Relaxed structures: MnGeO3

In MnGeO3, one Ge atom in 8 was replaced by In or Bi. All runs used one cell of 40 atoms, in which the atoms and the lattice relaxed.

MnGeO3 (R-3), spin-polarized, relaxed in PBEsol (GPAW):
{"group": "R-3", "cell": {"a": 5.021, "c": 14.378}, "sites": [["Ge", "6c", 0, 0, 0.1574], ["Mn", "6c", 0, 0, 0.363], ["O", "18f", 0.0137, 0.3796, 0.4251]]}

In substituting for Ge in MnGeO3 (R-3), 1 in 8, spin-polarized, relaxed in PBEsol (GPAW):
{"group": "R3", "cell": {"a": 10.138, "c": 14.248}, "sites": [["Ge", "3a", 0, 0, 0.1548], ["Ge", "9b", 0.0063, 0.504, 0.1562], ["Ge", "9b", 0.1653, 0.3337, 0.175], ["In", "3a", 0, 0, 0.8568], ["Mn", "3a", 0, 0, 0.3629], ["Mn", "3a", 0, 0, 0.6432], ["Mn", "9b", 0.0031, 0.5052, 0.3604], ["Mn", "9b", 0.1684, 0.8274, 0.9685], ["O", "9b", 0.0037, 0.1793, 0.5717], ["O", "9b", 0.0047, 0.6904, 0.5743], ["O", "9b", 0.0184, 0.1595, 0.2405], ["O", "9b", 0.0192, 0.3478, 0.0918], ["O", "9b", 0.0224, 0.8484, 0.0902], ["O", "9b", 0.1535, 0.6773, 0.0889], ["O", "9b", 0.1667, 0.4655, 0.5864], ["O", "9b", 0.1714, 0.1558, 0.7569]]}

Bi substituting for Ge in MnGeO3 (R-3), 1 in 8, spin-polarized, relaxed in PBEsol (GPAW):
{"group": "R3", "cell": {"a": 10.227, "c": 14.215}, "sites": [["Bi", "3a", 0, 0, 0.8723], ["Ge", "3a", 0, 0, 0.1529], ["Ge", "9b", 0.0128, 0.504, 0.1564], ["Ge", "9b", 0.1653, 0.832, 0.1736], ["Mn", "3a", 0, 0, 0.3638], ["Mn", "3a", 0, 0, 0.6458], ["Mn", "9b", 0.0115, 0.5085, 0.3635], ["Mn", "9b", 0.1717, 0.8223, 0.967], ["O", "9b", 0.0075, 0.6923, 0.5731], ["O", "9b", 0.0195, 0.8467, 0.0886], ["O", "9b", 0.0221, 0.3477, 0.0915], ["O", "9b", 0.0229, 0.1599, 0.2395], ["O", "9b", 0.146, 0.4441, 0.5905], ["O", "9b", 0.1519, 0.6762, 0.086], ["O", "9b", 0.1654, 0.4961, 0.2343], ["O", "9b", 0.1746, 0.1501, 0.7575]]}
